Crystal record: Mn8Fe3NiAs4 (P-43m)

This crystal was derived from Mn2FeAs (F-43m) by replacing 25% of the Fe by Ni in an ordered pattern.

How was it computed?
The geometry is from PBEsol (VASP, 500 eV cutoff) under symmetry constraints. Values from the machine-learned potential PET-OMat-S follow a separate relaxation.

Computing times, on virtual CPUs of a shared Intel Xeon server
Method | k-points | One run
PBEsol (VASP) | 6×6×6 | not given
r2SCAN (VASP) | 6×6×6 | not given
PET-OMat-S | n/a | under 1 s on 1 CPU
PBEsol+DMFT (w2dynamics) | 8×8×8 | 13 min on 16 CPUs
One run is the wall time to compute the 16-atom cell from scratch, at fixed geometry with those k-points, plus any analysis of its bands, orbitals and charges, which differs between methods. DMFT's k-points and times are for primitive cells, which can have fewer atoms, and one run covers its bands and all the iterations of its loop.

The formation energy's elemental references include antiferromagnetic fcc Mn. The spins were started parallel, and another order may lie lower.

Where are the atoms?
data_Mn8Fe3NiAs4
_symmetry_space_group_name_H-M 'P-43m'
_symmetry_Int_Tables_number 215
_cell_length_a 5.66
_cell_length_b 5.66
_cell_length_c 5.66
_cell_angle_alpha 90
_cell_angle_beta 90
_cell_angle_gamma 90
loop_
_atom_site_label
_atom_site_fract_x
_atom_site_fract_y
_atom_site_fract_z
Mn1 0 0 0
Mn2 0 0.5 0.5
Mn3 0.2508 0.2508 0.2508
Ni1 0.5 0.5 0.5
Fe1 0 0 0.5
As1 0.2467 0.2467 0.7533

What is known of its stability?
At 0 K, PET-OMat-S finds no imaginary vibration at the zone centre.

What does the calculation predict?
Formation energy (eV/atom): PET-OMat-S gives −0.076
Volume per atom (Å³): PET-OMat-S gives 11.88
Bulk modulus (GPa): PET-OMat-S gives 168

Dynamical mean-field theory (PBEsol+DMFT in w2dynamics; U = 6.6 eV and J = 0.82 eV on Fe d; U = 6 eV and J = 0.76 eV on Mn d; U = 8.5 eV and J = 0.93 eV on Ni d; a static U of 2 eV on As p) describes the paramagnet at 600 K. Such results depend on U and J, and some true Mott insulators stay metals. The paramagnet is a bad metal, in which d electrons of Mn scatter too strongly to form quasiparticles, so it has no mass enhancement. It has unscreened d moments of up to 2.9 μB.